Relaxed structures: TaZnAl2

In TaZnAl2, every Ta atom was replaced by Ti, Mo or Hf. Each began in the structure of TaZnAl2, and the atoms and the lattice relaxed within its symmetry.

TaZnAl2 (I4/mmm), relaxed in BEEF-vdW (VASP):
{"group": "I4/mmm", "cell": {"a": 3.844, "c": 8.659}, "sites": [["Al", "4d", 0, 0.5, 0.25], ["Ta", "2a", 0, 0, 0], ["Zn", "2b", 0, 0, 0.5]]}

TiZnAl2 (I4/mmm), relaxed in PBEsol (our DFT code):
{"group": "I4/mmm", "cell": {"a": 3.818, "c": 8.504}, "sites": [["Al", "4d", 0, 0.5, 0.25], ["Ti", "2a", 0, 0, 0], ["Zn", "2b", 0, 0, 0.5]]}

TiZnAl2 (I4/mmm), relaxed in BEEF-vdW (VASP):
{"group": "I4/mmm", "cell": {"a": 3.861, "c": 8.594}, "sites": [["Al", "4d", 0, 0.5, 0.25], ["Ti", "2a", 0, 0, 0], ["Zn", "2b", 0, 0, 0.5]]}

MoZnAl2 (I4/mmm), relaxed in PBEsol (our DFT code):
{"group": "I4/mmm", "cell": {"a": 3.748, "c": 8.26}, "sites": [["Al", "4d", 0, 0.5, 0.25], ["Mo", "2a", 0, 0, 0], ["Zn", "2b", 0, 0, 0.5]]}

MoZnAl2 (I4/mmm), relaxed in BEEF-vdW (VASP):
{"group": "I4/mmm", "cell": {"a": 3.794, "c": 8.347}, "sites": [["Al", "4d", 0, 0.5, 0.25], ["Mo", "2a", 0, 0, 0], ["Zn", "2b", 0, 0, 0.5]]}

HfZnAl2 (I4/mmm), relaxed in PBEsol (our DFT code):
{"group": "I4/mmm", "cell": {"a": 3.907, "c": 8.863}, "sites": [["Al", "4d", 0, 0.5, 0.25], ["Hf", "2a", 0, 0, 0], ["Zn", "2b", 0, 0, 0.5]]}

HfZnAl2 (I4/mmm), relaxed in BEEF-vdW (VASP):
{"group": "I4/mmm", "cell": {"a": 3.954, "c": 8.949}, "sites": [["Al", "4d", 0, 0.5, 0.25], ["Hf", "2a", 0, 0, 0], ["Zn", "2b", 0, 0, 0.5]]}

HfZnAl2 (I4/mmm), held on the lattice of TaZnAl2, relaxed in r2SCAN (our DFT code):
{"group": "I4/mmm", "cell": {"a": 3.81, "c": 8.601}, "sites": [["Al", "4d", 0, 0.5, 0.25], ["Hf", "2a", 0, 0, 0], ["Zn", "2b", 0, 0, 0.5]]}

HfZnAl2 (I4/mmm), held on the lattice of TaZnAl2, relaxed in PBEsol (our DFT code):
{"group": "I4/mmm", "cell": {"a": 3.799, "c": 8.586}, "sites": [["Al", "4d", 0, 0.5, 0.25], ["Hf", "2a", 0, 0, 0], ["Zn", "2b", 0, 0, 0.5]]}

HfZnAl2 (I4/mmm), held on the lattice of TaZnAl2, relaxed in BEEF-vdW (VASP):
{"group": "I4/mmm", "cell": {"a": 3.844, "c": 8.659}, "sites": [["Al", "4d", 0, 0.5, 0.25], ["Hf", "2a", 0, 0, 0], ["Zn", "2b", 0, 0, 0.5]]}
